Relaxed structures: InGaAlP3

In InGaAlP3, every P atom was replaced by As or Sb. Each began in the structure of InGaAlP3, and the atoms and the lattice relaxed within its symmetry.

InGaAlAs3 (P3m1), held on the lattice of InGaAlP3, relaxed in PBEsol (VASP):
{"group": "P3m1", "cell": {"a": 3.956, "c": 9.702}, "sites": [["Al", "1a", 0, 0, 0.995], ["As", "1a", 0, 0, 0.75], ["As", "1b", "1/3", "2/3", 0.0687], ["As", "1c", "2/3", "1/3", 0.4321], ["Ga", "1c", "2/3", "1/3", 0.6746], ["In", "1b", "1/3", "2/3", 0.3297]]}

InGaAlAs3 (P3m1), held on the lattice of InGaAlP3, relaxed in r2SCAN (GPAW):
{"group": "P3m1", "cell": {"a": 3.972, "c": 9.746}, "sites": [["Al", "1a", 0, 0, 0.9951], ["As", "1a", 0, 0, 0.7507], ["As", "1b", "1/3", "2/3", 0.0689], ["As", "1c", "2/3", "1/3", 0.4313], ["Ga", "1c", "2/3", "1/3", 0.6741], ["In", "1b", "1/3", "2/3", 0.3299]]}
